Relaxed structures: Ga4AsBi3

In Ga4AsBi3, every As atom was replaced by P or Sb. Each began in the structure of Ga4AsBi3, and the atoms and the lattice relaxed within its symmetry.

Ga4AsBi3 (P-43m), relaxed in PBEsol (VASP):
{"group": "P-43m", "cell": {"a": 6.163}, "sites": [["As", "1a", 0, 0, 0], ["Bi", "3c", 0, 0.5, 0.5], ["Ga", "4e", 0.2366, 0.2366, 0.2366]]}

Ga4AsBi3 (P-43m), relaxed in LDA (GPAW):
{"group": "P-43m", "cell": {"a": 6.097}, "sites": [["As", "1a", 0, 0, 0], ["Bi", "3c", 0, 0.5, 0.5], ["Ga", "4e", 0.2375, 0.2375, 0.2375]]}

Ga4AsBi3 (P-43m), relaxed in SCAN (VASP):
{"group": "P-43m", "cell": {"a": 6.172}, "sites": [["As", "1a", 0, 0, 0], ["Bi", "3c", 0, 0.5, 0.5], ["Ga", "4e", 0.2371, 0.2371, 0.2371]]}

Ga4PBi3 (P-43m), relaxed in r2SCAN (VASP):
{"group": "P-43m", "cell": {"a": 6.12}, "sites": [["Bi", "3c", 0, 0.5, 0.5], ["Ga", "4e", 0.2318, 0.2318, 0.2318], ["P", "1a", 0, 0, 0]]}

Ga4PBi3 (P-43m), relaxed in PBEsol (VASP):
{"group": "P-43m", "cell": {"a": 6.101}, "sites": [["Bi", "3c", 0, 0.5, 0.5], ["Ga", "4e", 0.231, 0.231, 0.231], ["P", "1a", 0, 0, 0]]}

Ga4PBi3 (P-43m), relaxed in LDA (GPAW):
{"group": "P-43m", "cell": {"a": 6.043}, "sites": [["Bi", "3c", 0, 0.5, 0.5], ["Ga", "4e", 0.2326, 0.2326, 0.2326], ["P", "1a", 0, 0, 0]]}

Ga4PBi3 (P-43m), relaxed in SCAN (VASP):
{"group": "P-43m", "cell": {"a": 6.112}, "sites": [["Bi", "3c", 0, 0.5, 0.5], ["Ga", "4e", 0.2305, 0.2305, 0.2305], ["P", "1a", 0, 0, 0]]}

Ga4SbBi3 (P-43m), relaxed in r2SCAN (VASP):
{"group": "P-43m", "cell": {"a": 6.297}, "sites": [["Bi", "3c", 0, 0.5, 0.5], ["Ga", "4e", 0.2464, 0.2464, 0.2464], ["Sb", "1a", 0, 0, 0]]}

Ga4SbBi3 (P-43m), relaxed in PBEsol (VASP):
{"group": "P-43m", "cell": {"a": 6.275}, "sites": [["Bi", "3c", 0, 0.5, 0.5], ["Ga", "4e", 0.2461, 0.2461, 0.2461], ["Sb", "1a", 0, 0, 0]]}

Ga4SbBi3 (P-43m), relaxed in LDA (GPAW):
{"group": "P-43m", "cell": {"a": 6.2}, "sites": [["Bi", "3c", 0, 0.5, 0.5], ["Ga", "4e", 0.2463, 0.2463, 0.2463], ["Sb", "1a", 0, 0, 0]]}

Ga4SbBi3 (P-43m), relaxed in SCAN (VASP):
{"group": "P-43m", "cell": {"a": 6.281}, "sites": [["Bi", "3c", 0, 0.5, 0.5], ["Ga", "4e", 0.2454, 0.2454, 0.2454], ["Sb", "1a", 0, 0, 0]]}

Ga4PBi3 (P-43m), held on the lattice of Ga4AsBi3, relaxed in r2SCAN (VASP):
{"group": "P-43m", "cell": {"a": 6.179}, "sites": [["Bi", "3c", 0, 0.5, 0.5], ["Ga", "4e", 0.2318, 0.2318, 0.2318], ["P", "1a", 0, 0, 0]]}

Ga4PBi3 (P-43m), held on the lattice of Ga4AsBi3, relaxed in PBEsol (VASP):
{"group": "P-43m", "cell": {"a": 6.163}, "sites": [["Bi", "3c", 0, 0.5, 0.5], ["Ga", "4e", 0.2311, 0.2311, 0.2311], ["P", "1a", 0, 0, 0]]}

Ga4PBi3 (P-43m), held on the lattice of Ga4AsBi3, relaxed in LDA (GPAW):
{"group": "P-43m", "cell": {"a": 6.097}, "sites": [["Bi", "3c", 0, 0.5, 0.5], ["Ga", "4e", 0.2326, 0.2326, 0.2326], ["P", "1a", 0, 0, 0]]}

Ga4PBi3 (P-43m), held on the lattice of Ga4AsBi3, relaxed in SCAN (VASP):
{"group": "P-43m", "cell": {"a": 6.171}, "sites": [["Bi", "3c", 0, 0.5, 0.5], ["Ga", "4e", 0.2313, 0.2313, 0.2313], ["P", "1a", 0, 0, 0]]}
